Relaxed structures: Ge2Ti2Te5

Biaxial strain was applied to Ge2Ti2Te5 in the (11-20) plane. Positive strain is tensile. Indices refer to the conventional cell of the ordered crystal (P-3m1). The atoms and the rest of the lattice relaxed, so that the only stress is the imposed one.

Ge2Ti2Te5 (P-3m1), relaxed in rev-vdW-DF2 (Quantum ESPRESSO):
{"group": "P-3m1", "cell": {"a": 3.813, "c": 18.549}, "sites": [["Ge", "2d", "1/3", "2/3", 0.8974], ["Te", "1a", 0, 0, 0], ["Te", "2d", "1/3", "2/3", 0.2323], ["Te", "2d", "1/3", "2/3", 0.5836], ["Ti", "2c", 0, 0, 0.3269]]}

Ge2Ti2Te5 (P-3m1), -0.75% biaxial strain in the (11-20) plane, relaxed in rev-vdW-DF2 (Quantum ESPRESSO):
{"group": "C2/m", "cell": {"a": 6.553, "b": 3.828, "c": 18.404, "beta": 90.0}, "sites": [["Ge", "4i", 0.1651, 0.5, 0.103], ["Te", "2a", 0, 0, 0], ["Te", "4i", 0.1653, 0.5, 0.4172], ["Te", "4i", 0.1664, 0.5, 0.7684], ["Ti", "4i", 0.0004, 0, 0.673]]}

Ge2Ti2Te5 (P-3m1), +0.75% biaxial strain in the (11-20) plane, relaxed in rev-vdW-DF2 (Quantum ESPRESSO):
{"group": "C2/m", "cell": {"a": 6.652, "b": 3.798, "c": 18.682, "beta": 90.0}, "sites": [["Ge", "4i", 0.1681, 0.5, 0.1022], ["Te", "2a", 0, 0, 0], ["Te", "4i", 0.1673, 0.5, 0.7675], ["Te", "4i", 0.1678, 0.5, 0.4154], ["Ti", "4i", 0.0002, 0, 0.3264]]}

Ge2Ti2Te5 (P-3m1), +1.5% biaxial strain in the (11-20) plane, relaxed in rev-vdW-DF2 (Quantum ESPRESSO):
{"group": "C2/m", "cell": {"a": 6.702, "b": 3.781, "c": 18.821, "beta": 90.0}, "sites": [["Ge", "4i", 0.1696, 0.5, 0.1015], ["Te", "2a", 0, 0, 0], ["Te", "4i", 0.1679, 0.5, 0.7667], ["Te", "4i", 0.1689, 0.5, 0.4147], ["Ti", "4i", 0.0003, 0, 0.3263]]}

Ge2Ti2Te5 (P-3m1), +1.5% biaxial strain in the (11-20) plane, other dimensions held, relaxed in rev-vdW-DF2 (Quantum ESPRESSO):
{"group": "C2/m", "cell": {"a": 6.702, "b": 3.812, "c": 18.821, "beta": 90.0}, "sites": [["Ge", "4i", 0.1688, 0.5, 0.1013], ["Te", "2a", 0, 0, 0], ["Te", "4i", 0.1674, 0.5, 0.7671], ["Te", "4i", 0.1682, 0.5, 0.4138], ["Ti", "4i", 0.0002, 0, 0.3258]]}
